Relaxed structures: TaW4CN4

Biaxial strain was applied to TaW4CN4 in the (0001) plane. Positive strain is tensile. Indices refer to the conventional cell of the ordered crystal (P-6m2). The atoms and the rest of the lattice relaxed, so that the only stress is the imposed one.

TaW4CN4 (P-6m2), +1% biaxial strain in the (0001) plane, relaxed in PBE (VASP):
{"group": "P-6m2", "cell": {"a": 2.934, "c": 14.299}, "sites": [["C", "1a", 0, 0, 0], ["N", "2g", 0, 0, 0.2], ["N", "2g", 0, 0, 0.3981], ["Ta", "1d", "1/3", "2/3", 0.5], ["W", "2h", "1/3", "2/3", 0.0983], ["W", "2h", "1/3", "2/3", 0.2986]]}

TaW4CN4 (P-6m2), +2% biaxial strain in the (0001) plane, relaxed in PBE (VASP):
{"group": "P-6m2", "cell": {"a": 2.963, "c": 14.211}, "sites": [["C", "1a", 0, 0, 0], ["N", "2g", 0, 0, 0.2001], ["N", "2g", 0, 0, 0.3981], ["Ta", "1d", "1/3", "2/3", 0.5], ["W", "2h", "1/3", "2/3", 0.0984], ["W", "2h", "1/3", "2/3", 0.2985]]}

TaW4CN4 (P-6m2), +3% biaxial strain in the (0001) plane, relaxed in PBE (VASP):
{"group": "P-6m2", "cell": {"a": 2.992, "c": 14.132}, "sites": [["C", "1a", 0, 0, 0], ["N", "2g", 0, 0, 0.2003], ["N", "2g", 0, 0, 0.3981], ["Ta", "1d", "1/3", "2/3", 0.5], ["W", "2h", "1/3", "2/3", 0.0985], ["W", "2h", "1/3", "2/3", 0.2985]]}

TaW4CN4 (P-6m2), +3% biaxial strain in the (0001) plane, other dimensions held, relaxed in PBE (VASP):
{"group": "P-6m2", "cell": {"a": 2.992, "c": 14.388}, "sites": [["C", "1a", 0, 0, 0], ["N", "2g", 0, 0, 0.2003], ["N", "2g", 0, 0, 0.3981], ["Ta", "1d", "1/3", "2/3", 0.5], ["W", "2h", "1/3", "2/3", 0.0981], ["W", "2h", "1/3", "2/3", 0.2984]]}
